Relaxed structures: NiFe

Films of NiFe with (010) faces were cut to different thicknesses. Each has the bulk's composition, and bare surfaces. The in-plane lattice was held at the bulk's, and all atoms relaxed.

The (010) surface of NiFe (Cmmm), 5.4 Å film, spin-polarized, relaxed in PBE:
6
Lattice="3.5382 0 0 0 3.5824 0 0 0 16.5987" pbc="T T F"
Fe 0 0 6.53
Ni 1.769 1.791 6.574
Fe 1.769 0 8.299
Ni 0 1.791 8.299
Ni 1.769 1.791 10.025
Fe 0 0 10.069

The (010) surface of NiFe (Cmmm), 10.8 Å film, spin-polarized, relaxed in PBE:
12
Lattice="3.5382 0 0 0 3.5824 0 0 0 21.9807" pbc="T T F"
Fe 0 0 6.531
Ni 1.769 1.791 6.581
Fe 1.769 0 8.272
Ni 0 1.791 8.316
Fe 0 0 10.075
Ni 1.769 1.791 10.103
Ni 1.769 0 11.877
Fe 0 1.791 11.905
Ni 0 0 13.664
Fe 1.769 1.791 13.709
Ni 1.769 0 15.399
Fe 0 1.791 15.449

The (010) surface of NiFe (Cmmm), 16.1 Å film, spin-polarized, relaxed in PBE:
18
Lattice="3.5382 0 0 0 3.5824 0 0 0 27.3626" pbc="T T F"
Fe 0 0 6.551
Ni 1.769 1.791 6.595
Fe 1.769 0 8.287
Ni 0 1.791 8.327
Fe 0 0 10.087
Ni 1.769 1.791 10.107
Ni 1.769 0 11.889
Fe 0 1.791 11.915
Ni 0 0 13.681
Fe 1.769 1.791 13.681
Fe 0 1.791 15.448
Ni 1.769 0 15.474
Fe 0 0 17.276
Ni 1.769 1.791 17.256
Ni 0 1.791 19.035
Fe 1.769 0 19.075
Fe 0 0 20.812
Ni 1.769 1.791 20.767

The (010) surface of NiFe (Cmmm), 21.5 Å film, spin-polarized, relaxed in PBE:
24
Lattice="3.5382 0 0 0 3.5824 0 0 0 32.7445" pbc="T T F"
Fe 0 0 6.544
Ni 1.769 1.791 6.591
Fe 1.769 0 8.284
Ni 0 1.791 8.326
Fe 0 0 10.087
Ni 1.769 1.791 10.109
Ni 1.769 0 11.889
Fe 0 1.791 11.918
Ni 0 0 13.684
Fe 1.769 1.791 13.688
Ni 1.769 0 15.478
Fe 0 1.791 15.454
Fe 0 0 17.29
Ni 1.769 1.791 17.267
Fe 1.769 0 19.057
Ni 0 1.791 19.06
Fe 0 0 20.826
Ni 1.769 1.791 20.855
Ni 1.769 0 22.636
Fe 0 1.791 22.658
Ni 0 0 24.419
Fe 1.769 1.791 24.461
Ni 1.769 0 26.153
Fe 0 1.791 26.2
